Relaxed structures: Cu3Ge

Films of Cu3Ge with (001) faces were cut to different thicknesses. Each has the bulk's composition, and bare surfaces. The in-plane lattice was held at the bulk's, and all atoms relaxed.

The (001) surface of Cu3Ge (Pmmn), 4.5 Å film, relaxed in r2SCAN:
8
Lattice="4.1768 0 0 0 5.2432 0 0 0 16.0114" pbc="T T F"
Ge 2.088 0 6.712
Cu 2.088 2.622 6.748
Cu 0 1.312 7.106
Cu 0 3.931 7.106
Cu 2.088 1.31 8.906
Cu 2.088 3.933 8.906
Cu 0 0 9.264
Ge 0 2.622 9.3

The (001) surface of Cu3Ge (Pmmn), 4.5 Å film, relaxed in PBEsol:
8
Lattice="4.1644 0 0 0 5.2077 0 0 0 16.0114" pbc="T T F"
Ge 2.082 0 6.727
Cu 2.082 2.604 6.767
Cu 0 1.305 7.085
Cu 0 3.903 7.085
Cu 2.082 1.299 8.926
Cu 2.082 3.909 8.926
Cu 0 0 9.244
Ge 0 2.604 9.284

The (001) surface of Cu3Ge (Pmmn), 9.0 Å film, relaxed in r2SCAN:
16
Lattice="4.1768 0 0 0 5.2432 0 0 0 20.5199" pbc="T T F"
Ge 2.088 0 6.607
Cu 2.088 2.622 6.685
Cu 0 1.284 7.201
Cu 0 3.959 7.201
Cu 2.088 1.29 8.828
Cu 2.088 3.953 8.828
Ge 0 2.622 9.387
Cu 0 0 9.479
Cu 2.088 2.622 11.041
Ge 2.088 0 11.133
Cu 0 1.331 11.692
Cu 0 3.912 11.692
Cu 2.088 1.337 13.319
Cu 2.088 3.906 13.319
Cu 0 0 13.835
Ge 0 2.622 13.913

The (001) surface of Cu3Ge (Pmmn), 9.0 Å film, relaxed in PBEsol:
16
Lattice="4.1644 0 0 0 5.2077 0 0 0 20.5199" pbc="T T F"
Ge 2.082 0 6.613
Cu 2.082 2.604 6.686
Cu 0 1.285 7.207
Cu 0 3.923 7.207
Cu 2.082 1.287 8.827
Cu 2.082 3.921 8.827
Ge 0 2.604 9.412
Cu 0 0 9.467
Ge 2.082 0 11.107
Cu 2.082 2.604 11.053
Cu 0 1.317 11.693
Cu 0 3.891 11.693
Cu 2.082 1.319 13.313
Cu 2.082 3.889 13.313
Cu 0 0 13.834
Ge 0 2.604 13.907

The (001) surface of Cu3Ge (Pmmn), 13.5 Å film, relaxed in r2SCAN:
24
Lattice="4.1768 0 0 0 5.2432 0 0 0 25.0283" pbc="T T F"
Ge 2.088 0 6.565
Cu 2.088 2.622 6.643
Cu 0 1.285 7.227
Cu 0 3.958 7.227
Cu 2.088 1.297 8.787
Cu 2.088 3.946 8.787
Ge 0 2.622 9.436
Cu 0 0 9.487
Cu 2.088 2.622 11.025
Ge 2.088 0 11.098
Cu 0 1.305 11.743
Cu 0 3.938 11.743
Cu 2.088 1.316 13.285
Cu 2.088 3.927 13.285
Ge 0 2.622 13.93
Cu 0 0 14.004
Cu 2.088 2.622 15.542
Ge 2.088 0 15.592
Cu 0 1.325 16.241
Cu 0 3.918 16.241
Cu 2.088 1.337 17.801
Cu 2.088 3.907 17.801
Cu 0 0 18.385
Ge 0 2.622 18.463

The (001) surface of Cu3Ge (Pmmn), 13.5 Å film, relaxed in PBEsol:
24
Lattice="4.1644 0 0 0 5.2077 0 0 0 25.0283" pbc="T T F"
Ge 2.082 0 6.58
Cu 2.082 2.604 6.655
Cu 0 1.286 7.234
Cu 0 3.921 7.234
Cu 2.082 1.292 8.797
Cu 2.082 3.916 8.797
Cu 0 0 9.48
Ge 0 2.604 9.461
Cu 2.082 2.604 11.038
Ge 2.082 0 11.082
Cu 0 1.296 11.749
Cu 0 3.912 11.749
Cu 2.082 1.308 13.28
Cu 2.082 3.9 13.28
Ge 0 2.604 13.946
Cu 0 0 13.991
Cu 2.082 2.604 15.548
Ge 2.082 0 15.568
Cu 0 1.312 16.232
Cu 0 3.896 16.232
Cu 2.082 1.317 17.794
Cu 2.082 3.89 17.794
Cu 0 0 18.373
Ge 0 2.604 18.448
